Crystal record: SnPb3Te4 (Pm-3m)

This crystal was derived from PbSe (Fm-3m) by replacing 25% of the Pb by Sn in an ordered pattern, then replacing Se by Te.

How was it computed?
Structure relaxed by PBEsol in the program GPAW. Also run on that structure: the hybrid HSE06 (VASP). Relaxed separately: the machine-learned potential MACE-MPA-0.

Computing times, on virtual CPUs of a shared server
Method | k-points | One run
PBEsol (GPAW) | 4×4×4 | 2.9 min on 2 CPUs
r2SCAN (VASP) | 4×4×4 | not given
HSE06 (VASP) | 3×3×3 | not given
MACE-MPA-0 | n/a | under 1 s on 1 CPU
One run is the wall time to compute the 8-atom cell from scratch, at fixed geometry with those k-points, plus any analysis of its bands, orbitals and charges, which differs between methods.

Spin-orbit coupling is left out of the properties listed below, though the crystal holds Pb and Te.

Where are the atoms?
The crystal is cubic (Pm-3m). Its primitive cell in extended XYZ format, in Å:
8
Lattice="0 -6.3901 0 -6.3901 0 0 0 0 -6.3901" pbc="T T T"
Te -3.195 -3.195 -3.195
Te 0 -3.195 0
Te -3.195 0 0
Te 0 0 -3.195
Sn 0 0 0
Pb -3.195 0 -3.195
Pb 0 -3.195 -3.195
Pb -3.195 -3.195 0

What does the calculation predict?
Property | PBEsol | HSE06 | MACE-MPA-0
Band gap (eV) | 0.00 | 0.21 | n/a
Formation energy (eV/atom) | −0.337 | n/a | −0.399
Volume per atom (Å³) | 32.62 | n/a | 34.75
Bulk modulus (GPa) | 46 | n/a | 38
Shear modulus (GPa) | n/a | n/a | 21

It has no band gap in PBEsol. The tight-binding model GFN1-xTB disagrees on the bulk modulus, giving 101 GPa.

What has been measured?
The measured highest zone-centre phonon is 35.7 cm⁻¹ at 300 K (Yakovlev et al., 2020; on samples of about this composition whose sites are disordered), while PBEsol gives 86 cm⁻¹.

What is known of its stability?
The polar vibrations of monochalcogenides of Ge, Sn or Pb are sensitive to the pseudopotential, the basis and, with a narrow gap or none, the k-mesh. Under one functional, two programs can differ on them by tens of cm⁻¹, and even on whether the cell is stable, so a difference between methods needn't come from the functional. At 0 K, PBEsol finds no imaginary vibration at the zone centre, though PBE+rVV10L in the program VASP finds a vibration that is very soft or unstable.